Relaxed structures: BaNiSn

Superlattices of BaNiSn and SrNiSn were built with (100) interfaces. Each has n planes of Ba and then n of Sr, and n was varied. Indices refer to the conventional cell of the ordered crystal (C2/m). Each stands free: its atoms and lattice relaxed, so the two kinds of layer share one in-plane lattice. The two pure crystals are given unstrained, in the same structure.

BaNiSn (C2/m), relaxed in PBEsol (VASP):
{"group": "C2/m", "cell": {"a": 12.147, "b": 4.403, "c": 5.855, "beta": 97.27}, "sites": [["Ba", "4i", 0.1169, 0, 0.3356], ["Ni", "4i", 0.2092, 0, 0.9073], ["Sn", "4i", 0.1042, 0.5, 0.8401]]}

BaSrNi2Sn2 (Cm), 1 + 1 superlattice, relaxed in PBEsol (VASP):
{"group": "Cm", "cell": {"a": 12.128, "b": 4.388, "c": 5.721, "beta": 99.25}, "sites": [["Ba", "2a", 0.3798, 0.5, 0.6641], ["Ni", "2a", 0.2094, 0, 0.9012], ["Ni", "2a", 0.2924, 0.5, 0.105], ["Sn", "2a", 0.1047, 0.5, 0.8357], ["Sn", "2a", 0.3983, 0, 0.1663], ["Sr", "2a", 0.1154, 0, 0.3277]]}

BaSrNi2Sn2 (P21/m), 2 + 2 superlattice, relaxed in PBEsol (VASP):
{"group": "P2_1/m", "cell": {"a": 5.708, "b": 4.402, "c": 12.128, "beta": 99.87}, "sites": [["Ba", "2e", 0.3423, 0.75, 0.867], ["Ni", "2e", 0.094, 0.25, 0.0444], ["Ni", "2e", 0.1109, 0.75, 0.5404], ["Sn", "2e", 0.1561, 0.75, 0.1503], ["Sn", "2e", 0.1793, 0.25, 0.6423], ["Sr", "2e", 0.3212, 0.25, 0.3694]]}

SrNiSn (C2/m), relaxed in PBEsol (VASP):
{"group": "C2/m", "cell": {"a": 12.06, "b": 4.371, "c": 5.581, "beta": 100.83}, "sites": [["Ni", "4i", 0.208, 0, 0.8876], ["Sn", "4i", 0.1034, 0.5, 0.8235], ["Sr", "4i", 0.1182, 0, 0.3251]]}
